Trigonal Pd3O8 from first principles

This crystal was modelled from Ni3O8 (R-3) by replacing Ni by Pd.

Method
VASP relaxed the cell in r2SCAN, with PBE PAW potentials (O, Pd), a 520 eV cutoff, Gaussian smearing of 0.1 eV. That geometry also served for HLE17 (VASP). A copy was also relaxed with PBEsol (VASP) and the machine-learned potential MACE-MPA-0.

Computing times, on virtual CPUs of a shared Intel Xeon server
Method | k-points | One run
r2SCAN (VASP) | 8×8×8 | not given
PBEsol (VASP) | 8×8×8 | not given
HLE17 (VASP) | 8×8×8 | not given
HSE06 (VASP) | 4×4×4 | not given
MACE-MPA-0 | n/a | under 1 s on 1 CPU
PBEsol+DMFT (w2dynamics) | 8×8×8 | 6.3 min on 8 CPUs
One run is the wall time to compute the 11-atom cell from scratch, at fixed geometry with those k-points, plus any analysis of its bands, orbitals and charges, which differs between methods. DMFT's k-points and times are for primitive cells, which can have fewer atoms, and one run covers its bands and all the iterations of its loop.

HLE17 is the meta-GGA TPSS with its exchange raised by a quarter and its correlation halved, for band gaps. The density of states is a broadened average over interpolated bands, and can be 20% or more from the value at the Fermi level itself.

Structure
The crystal is trigonal (R-3). Its primitive cell in fractional coordinates:
a, b, c = 4.963, 4.963, 4.963 Å; α, β, γ = 85.07°, 85.07°, 85.07°
O 0.1273 0.1273 0.1273
O 0.8727 0.8727 0.8727
O 0.0704 0.4056 0.5853
O 0.9296 0.5944 0.4147
O 0.5853 0.0704 0.4056
O 0.4147 0.9296 0.5944
O 0.4056 0.5853 0.0704
O 0.5944 0.4147 0.9296
Pd 0 0 0.5
Pd 0.5 0 0
Pd 0 0.5 0

Properties
Property | Method and value
Formation energy (eV/atom) | r2SCAN gives −0.210, PBEsol gives −0.242
Volume per atom (Å³) | r2SCAN gives 11.00, PBEsol gives 10.89, MACE-MPA-0 gives 11.89
Bulk modulus (GPa) | MACE-MPA-0 gives 87
Density of states within 0.4 eV of E_F (states/eV per atom) | r2SCAN gives 0.47, PBEsol gives 0.52, HLE17 gives 0.51

It has no band gap in r2SCAN, and the states at the Fermi level are mainly Pd d and O p. Dynamical mean-field theory (PBEsol+DMFT in w2dynamics; U = 5.2 eV and J = 0.7 eV on Pd d; a static U of 8 eV on O p) describes the paramagnet at 600 K. Such results depend on U and J, and some true Mott insulators stay metals. The paramagnet is a metal whose quasiparticles are damped, so its mass enhancement is rough. It has a mass enhancement of 1.7 and no large unscreened d moment.

Stability
At 0 K, MACE-MPA-0 finds no imaginary vibration at the zone centre.